Relaxed structures: AuIn2

In AuIn2, one In atom in 16 was replaced by Sr or Y. All runs used one cell of 24 atoms, in which the atoms and the lattice relaxed.

AuIn2 (Fm-3m), relaxed in SOGGA (VASP):
{"group": "Fm-3m", "cell": {"a": 6.503}, "sites": [["Au", "4a", 0, 0, 0], ["In", "8c", 0.25, 0.25, 0.25]]}

Sr substituting for In in AuIn2 (Fm-3m), 1 in 16, relaxed in r2SCAN (our DFT code):
{"group": "F-43m", "cell": {"a": 13.282}, "sites": [["Au", "16e", 0.125, 0.125, 0.625], ["Au", "16e", 0.13, 0.13, 0.13], ["In", "4b", 0, 0, 0.5], ["In", "4c", 0.25, 0.25, 0.25], ["In", "4d", 0.25, 0.25, 0.75], ["In", "24f", 0, 0, 0.2553], ["In", "24g", 0.0019, 0.25, 0.75], ["Sr", "4a", 0, 0, 0]]}

Sr substituting for In in AuIn2 (Fm-3m), 1 in 16, relaxed in PBEsol (our DFT code):
{"group": "F-43m", "cell": {"a": 13.2}, "sites": [["Au", "16e", 0.1249, 0.1249, 0.6249], ["Au", "16e", 0.1297, 0.1297, 0.1297], ["In", "4b", 0, 0, 0.5], ["In", "4c", 0.25, 0.25, 0.25], ["In", "4d", 0.25, 0.25, 0.75], ["In", "24f", 0, 0, 0.2546], ["In", "24g", 0.0019, 0.25, 0.75], ["Sr", "4a", 0, 0, 0]]}

Sr substituting for In in AuIn2 (Fm-3m), 1 in 16, relaxed in SOGGA (VASP):
{"group": "F-43m", "cell": {"a": 13.125}, "sites": [["Au", "16e", 0.125, 0.125, 0.625], ["Au", "16e", 0.1297, 0.1297, 0.1297], ["In", "4b", 0, 0, 0.5], ["In", "4c", 0.25, 0.25, 0.25], ["In", "4d", 0.25, 0.25, 0.75], ["In", "24f", 0, 0, 0.2547], ["In", "24g", 0.0019, 0.25, 0.75], ["Sr", "4a", 0, 0, 0]]}

Sr substituting for In in AuIn2 (Fm-3m), 1 in 16, relaxed in r2SCAN+SOC (our DFT code):
{"group": "F-43m", "cell": {"a": 13.235}, "sites": [["Au", "16e", 0.125, 0.125, 0.625], ["Au", "16e", 0.13, 0.13, 0.13], ["In", "4b", 0, 0, 0.5], ["In", "4c", 0.25, 0.25, 0.25], ["In", "4d", 0.25, 0.25, 0.75], ["In", "24f", 0, 0, 0.2551], ["In", "24g", 0.0019, 0.25, 0.75], ["Sr", "4a", 0, 0, 0]]}

Sr substituting for In in AuIn2 (Fm-3m), 1 in 16, relaxed in HSE06 (our DFT code):
{"group": "F-43m", "cell": {"a": 13.312}, "sites": [["Au", "16e", 0.125, 0.125, 0.625], ["Au", "16e", 0.13, 0.13, 0.13], ["In", "4b", 0, 0, 0.5], ["In", "4c", 0.25, 0.25, 0.25], ["In", "4d", 0.25, 0.25, 0.75], ["In", "24f", 0, 0, 0.2557], ["In", "24g", 0.0021, 0.25, 0.75], ["Sr", "4a", 0, 0, 0]]}

Y substituting for In in AuIn2 (Fm-3m), 1 in 16, relaxed in r2SCAN (our DFT code):
{"group": "F-43m", "cell": {"a": 13.191}, "sites": [["Au", "16e", 0.1246, 0.1246, 0.6246], ["Au", "16e", 0.1261, 0.1261, 0.1261], ["In", "4b", 0, 0, 0.5], ["In", "4c", 0.25, 0.25, 0.25], ["In", "4d", 0.25, 0.25, 0.75], ["In", "24f", 0, 0, 0.2525], ["In", "24g", 0.0007, 0.25, 0.75], ["Y", "4a", 0, 0, 0]]}

Y substituting for In in AuIn2 (Fm-3m), 1 in 16, relaxed in PBEsol (our DFT code):
{"group": "F-43m", "cell": {"a": 13.117}, "sites": [["Au", "16e", 0.1245, 0.1245, 0.6245], ["Au", "16e", 0.1259, 0.1259, 0.1259], ["In", "4b", 0, 0, 0.5], ["In", "4c", 0.25, 0.25, 0.25], ["In", "4d", 0.25, 0.25, 0.75], ["In", "24f", 0, 0, 0.252], ["In", "24g", 0.0009, 0.25, 0.75], ["Y", "4a", 0, 0, 0]]}

Y substituting for In in AuIn2 (Fm-3m), 1 in 16, relaxed in SOGGA (VASP):
{"group": "F-43m", "cell": {"a": 13.042}, "sites": [["Au", "16e", 0.1246, 0.1246, 0.6246], ["Au", "16e", 0.1261, 0.1261, 0.1261], ["In", "4b", 0, 0, 0.5], ["In", "4c", 0.25, 0.25, 0.25], ["In", "4d", 0.25, 0.25, 0.75], ["In", "24f", 0, 0, 0.2521], ["In", "24g", 0.0008, 0.25, 0.75], ["Y", "4a", 0, 0, 0]]}

Y substituting for In in AuIn2 (Fm-3m), 1 in 16, relaxed in r2SCAN+SOC (our DFT code):
{"group": "F-43m", "cell": {"a": 13.149}, "sites": [["Au", "16e", 0.1247, 0.1247, 0.6247], ["Au", "16e", 0.1262, 0.1262, 0.1262], ["In", "4b", 0, 0, 0.5], ["In", "4c", 0.25, 0.25, 0.25], ["In", "4d", 0.25, 0.25, 0.75], ["In", "24f", 0, 0, 0.2522], ["In", "24g", 0.0007, 0.25, 0.75], ["Y", "4a", 0, 0, 0]]}

Y substituting for In in AuIn2 (Fm-3m), 1 in 16, relaxed in HSE06 (our DFT code):
{"group": "F-43m", "cell": {"a": 13.212}, "sites": [["Au", "16e", 0.1246, 0.1246, 0.6246], ["Au", "16e", 0.1262, 0.1262, 0.1262], ["In", "4b", 0, 0, 0.5], ["In", "4c", 0.25, 0.25, 0.25], ["In", "4d", 0.25, 0.25, 0.75], ["In", "24f", 0, 0, 0.2525], ["In", "24g", 0.0009, 0.25, 0.75], ["Y", "4a", 0, 0, 0]]}
